Y2Sc2InN5 (P1)

Y2Sc2InN5 was derived from Y2Sc2InN5 (C2/m; itself made from ScN by substitution) by rearranging the Sc and Y atoms into a pattern of space group P1.

The geometry is from PBEsol (VASP, 520 eV cutoff). Single-point runs followed with the hybrid HSE03 (VASP). Values from the machine-learned potential MACE-MPA-0 follow a separate relaxation.

Computing times, on virtual CPUs of a shared server
Method | k-points | One run
PBEsol (VASP) | 4×4×3 | 2.9 min on 6 CPUs
MS2 (VASP) | 4×4×3 | 7 min on 8 CPUs
HSE03 (VASP) | 2×2×2 | 7 min on 16 CPUs
MACE-MPA-0 | n/a | under 1 s on 1 CPU
One run is the wall time to compute the 20-atom cell from scratch, at fixed geometry with those k-points, plus any analysis of its bands, orbitals and charges, which differs between methods.

The crystal is triclinic, P1 (No. 1), with a = 5.706 Å, b = 6.637 Å, c = 7.384 Å, α = 102.9°, β = 97.6°, γ = 106.9°. Its sites are N (0.894, 0.315, 0.314), (0.900, 0.785, 0.297), (0.689, 0.905, 0.898), (0.696, 0.391, 0.896), (0.503, 0.497, 0.492), (0.497, 0.004, 0.508), (0.308, 0.107, 0.091), (0.307, 0.598, 0.114), (0.102, 0.695, 0.692), (0.101, 0.201, 0.695); Sc (0.604, 0.451, 0.205), (0.406, 0.055, 0.799), (0.800, 0.352, 0.599), (0.195, 0.646, 0.400); Y (0.597, 0.951, 0.200), (0.399, 0.548, 0.803), (0.803, 0.851, 0.604), (0.199, 0.151, 0.396); In (0.001, 0.252, 0.998), (0.000, 0.745, 0.000).

At 0 K, MACE-MPA-0 finds no imaginary vibration in a supercell of 80 atoms. In PBEsol another ordering, of space group Cm, lies 8 meV/atom lower.

Band gap (eV): PBEsol gives 0.70, HSE03 gives 1.57
Formation energy (eV/atom): PBEsol gives −1.509, MACE-MPA-0 gives −1.383
Volume per atom (Å³): PBEsol gives 12.75, MACE-MPA-0 gives 13.13
Bulk modulus (GPa): MACE-MPA-0 gives 173

In PBEsol the gap is indirect; the valence edge is mainly N p; the conduction edge is mainly Sc d and Y d.